Relaxed structures: Am

In pure Am, every Am atom was replaced by Zr, La or W. Each began in the structure of Am, and the atoms and the lattice relaxed within its symmetry.

Am (I4/mmm), spin-polarized, relaxed in PBEsol (VASP) (doubtful):
{"group": "I4/mmm", "cell": {"a": 3.387, "c": 4.038}, "sites": [["Am", "2a", 0, 0, 0]]}

Am (I4/mmm), spin-polarized, relaxed in LDA (our DFT code):
{"group": "I4/mmm", "cell": {"a": 3.369, "c": 3.808}, "sites": [["Am", "2a", 0, 0, 0]]}

La (I4/mmm), relaxed in r2SCAN (our DFT code):
{"group": "I4/mmm", "cell": {"a": 3.757, "c": 5.23}, "sites": [["La", "2a", 0, 0, 0]]}

W (Im-3m), relaxed in N12 (VASP):
{"group": "Im-3m", "cell": {"a": 3.159}, "sites": [["W", "2a", 0, 0, 0]]}
